Computed properties of PbIn2O4 (Cc)

PbIn2O4 was modelled from PbGa2O4 (Cc) by replacing Ga by In.

We optimised the atoms and lattice with plane-wave PBE in VASP, keeping the symmetry. We then ran the hybrid PBE0@PBE (GPAW) and r2SCAN (VASP) on the result. For comparison we relaxed it with the machine-learned potential MACE-MPA-0.

Computing times, on virtual CPUs of a shared server
Method | k-points | One run
PBE (VASP) | 5×5×3 | not given
r2SCAN (VASP) | 5×5×3 | not given
PBE0@PBE (GPAW) | 3×3×2 | 4.6 min on 6 CPUs
MACE-MPA-0 | n/a | under 1 s on 1 CPU
One run is the wall time to compute the 14-atom cell from scratch, at fixed geometry with those k-points, plus any analysis of its bands, orbitals and charges, which differs between methods.

The relaxed crystal lies within 0.1 Å of the higher symmetry Ama2. In a test of crystals so near a higher symmetry, about one in twenty had stopped over 1 meV per atom short of its minimum. Spin-orbit coupling is left out of the properties listed below, though the crystal holds Pb.

Property | Method and value
Band gap (eV) | PBE gives 2.42, PBE0@PBE gives 4.37, r2SCAN gives 2.82
Formation energy (eV/atom) | PBE gives −1.309
Volume per atom (Å³) | PBE gives 19.52, MACE-MPA-0 gives 19.45
Bulk modulus (GPa) | MACE-MPA-0 gives 33

In PBE the gap is indirect; the valence edge is mainly O p.

At 0 K, MACE-MPA-0 finds no imaginary vibration in a supercell of 56 atoms.

{"space_group": "Cc (No. 9)", "abc_angstrom": [5.806, 10.414, 9.04], "angles": [90, 90.03, 90], "sites": [["O", "4a", 0.306, 0.0005, 0.9938], ["O", "4a", 0.3219, 0.324, 0.0647], ["O", "4a", 0.3218, 0.3228, 0.4222], ["O", "4a", 0.2948, 0.1952, 0.7436], ["In", "4a", 0.4683, 0.1724, 0.9472], ["In", "4a", 0.4683, 0.1715, 0.5402], ["Pb", "4a", 0.0097, 0.046, 0.7444]]}

In has 4 O at 2.07 to 2.11 Å; Pb has 5 O at 2.27 to 2.89 Å.